Computed properties of Ru3CoPtNi (P4mm)

This crystal was modelled from Fe3CoPtNi (P4mm; itself made from NiFe by substitution) by replacing Fe by Ru.

Structure relaxed by PBEsol in the program GPAW. Also run on that structure: r2SCAN (VASP). Relaxed separately: the machine-learned potential SevenNet-l3i5.

Computing times, on virtual CPUs of a shared Intel Xeon server
Method | k-points | One run
PBEsol (GPAW) | 15×15×4 | 4 min on 8 CPUs
r2SCAN (VASP) | 15×15×4 | not given
SevenNet-l3i5 | n/a | under 1 s on 1 CPU
One run is the wall time to compute the 6-atom cell from scratch, at fixed geometry with those k-points, plus any analysis of its bands, orbitals and charges, which differs between methods.

The density of states is a broadened average over interpolated bands, and can be 20% or more from the value at the Fermi level itself. The spins were started parallel, and another order may lie lower.

The crystal is tetragonal (P4mm). Its primitive cell in extended XYZ format, in Å:
6
Lattice="2.631 0 0 0 2.631 0 0 0 10.9711" pbc="T T T"
Ru 0 0 10.801
Ru 0 0 3.847
Ru 0 0 7.298
Co 1.316 1.316 5.554
Ni 1.316 1.316 9.07
Pt 1.316 1.316 1.83

Property | PBEsol | SevenNet-l3i5 | r2SCAN
Formation energy (eV/atom) | 0.146 | 0.130 | n/a
Spin moment per atom (μB) | 0.19 | n/a | 0.47
Volume per atom (Å³) | 12.66 | 13.37 | n/a
Bulk modulus (GPa) | n/a | 233 | n/a
Density of states at E_F (states/eV per atom) | 1.35 | n/a | 1.15

It has no band gap in PBEsol.

At 0 K, SevenNet-l3i5 finds no imaginary vibration at the zone centre. In PBEsol it is unstable against its elements.